Relaxed structures: MgNi2Si2

In MgNi2Si2, every Mg atom was replaced by Zn, Cd or In. Each began in the structure of MgNi2Si2, and the atoms and the lattice relaxed within its symmetry.

MgNi2Si2 (I4/mmm), relaxed in LDA (GPAW):
{"group": "I4/mmm", "cell": {"a": 3.779, "c": 9.4}, "sites": [["Mg", "2a", 0, 0, 0], ["Ni", "4d", 0, 0.5, 0.25], ["Si", "4e", 0, 0, 0.3775]]}

MgNi2Si2 (I4/mmm), relaxed in TM (VASP):
{"group": "I4/mmm", "cell": {"a": 3.758, "c": 9.619}, "sites": [["Mg", "2a", 0, 0, 0], ["Ni", "4d", 0, 0.5, 0.25], ["Si", "4e", 0, 0, 0.3808]]}

ZnNi2Si2 (I4/mmm), unstable to distortion according to a learned potential, relaxed in PBEsol (our DFT code):
{"group": "I4/mmm", "cell": {"a": 3.631, "c": 10.005}, "sites": [["Ni", "4d", 0, 0.5, 0.25], ["Si", "4e", 0, 0, 0.3863], ["Zn", "2a", 0, 0, 0]]}

ZnNi2Si2 (I4/mmm), unstable to distortion according to a learned potential, relaxed in LDA (GPAW):
{"group": "I4/mmm", "cell": {"a": 3.586, "c": 9.98}, "sites": [["Ni", "4d", 0, 0.5, 0.25], ["Si", "4e", 0, 0, 0.3866], ["Zn", "2a", 0, 0, 0]]}

ZnNi2Si2 (I4/mmm), unstable to distortion according to a learned potential, relaxed in TM (VASP):
{"group": "I4/mmm", "cell": {"a": 3.599, "c": 10.059}, "sites": [["Ni", "4d", 0, 0.5, 0.25], ["Si", "4e", 0, 0, 0.3879], ["Zn", "2a", 0, 0, 0]]}

CdNi2Si2 (I4/mmm), unstable to distortion according to a learned potential, relaxed in PBEsol (our DFT code):
{"group": "I4/mmm", "cell": {"a": 3.92, "c": 9.227}, "sites": [["Cd", "2a", 0, 0, 0], ["Ni", "4d", 0, 0.5, 0.25], ["Si", "4e", 0, 0, 0.375]]}

CdNi2Si2 (I4/mmm), unstable to distortion according to a learned potential, relaxed in LDA (GPAW):
{"group": "I4/mmm", "cell": {"a": 3.887, "c": 9.131}, "sites": [["Cd", "2a", 0, 0, 0], ["Ni", "4d", 0, 0.5, 0.25], ["Si", "4e", 0, 0, 0.3747]]}

CdNi2Si2 (I4/mmm), unstable to distortion according to a learned potential, relaxed in TM (VASP):
{"group": "I4/mmm", "cell": {"a": 3.887, "c": 9.296}, "sites": [["Cd", "2a", 0, 0, 0], ["Ni", "4d", 0, 0.5, 0.25], ["Si", "4e", 0, 0, 0.377]]}

InNi2Si2 (I4/mmm), relaxed in PBEsol (our DFT code):
{"group": "I4/mmm", "cell": {"a": 3.978, "c": 9.194}, "sites": [["In", "2a", 0, 0, 0], ["Ni", "4d", 0, 0.5, 0.25], ["Si", "4e", 0, 0, 0.3733]]}

InNi2Si2 (I4/mmm), relaxed in LDA (GPAW):
{"group": "I4/mmm", "cell": {"a": 3.947, "c": 9.1}, "sites": [["In", "2a", 0, 0, 0], ["Ni", "4d", 0, 0.5, 0.25], ["Si", "4e", 0, 0, 0.3729]]}

InNi2Si2 (I4/mmm), relaxed in TM (VASP):
{"group": "I4/mmm", "cell": {"a": 3.943, "c": 9.226}, "sites": [["In", "2a", 0, 0, 0], ["Ni", "4d", 0, 0.5, 0.25], ["Si", "4e", 0, 0, 0.3753]]}

InNi2Si2 (I4/mmm), held on the lattice of MgNi2Si2, relaxed in r2SCAN (our DFT code):
{"group": "I4/mmm", "cell": {"a": 3.806, "c": 9.545}, "sites": [["In", "2a", 0, 0, 0], ["Ni", "4d", 0, 0.5, 0.25], ["Si", "4e", 0, 0, 0.3792]]}

InNi2Si2 (I4/mmm), held on the lattice of MgNi2Si2, relaxed in PBEsol (our DFT code):
{"group": "I4/mmm", "cell": {"a": 3.81, "c": 9.488}, "sites": [["In", "2a", 0, 0, 0], ["Ni", "4d", 0, 0.5, 0.25], ["Si", "4e", 0, 0, 0.3786]]}

InNi2Si2 (I4/mmm), held on the lattice of MgNi2Si2, relaxed in LDA (GPAW):
{"group": "I4/mmm", "cell": {"a": 3.78, "c": 9.399}, "sites": [["In", "2a", 0, 0, 0], ["Ni", "4d", 0, 0.5, 0.25], ["Si", "4e", 0, 0, 0.3783]]}

InNi2Si2 (I4/mmm), held on the lattice of MgNi2Si2, relaxed in TM (VASP):
{"group": "I4/mmm", "cell": {"a": 3.758, "c": 9.619}, "sites": [["In", "2a", 0, 0, 0], ["Ni", "4d", 0, 0.5, 0.25], ["Si", "4e", 0, 0, 0.3812]]}
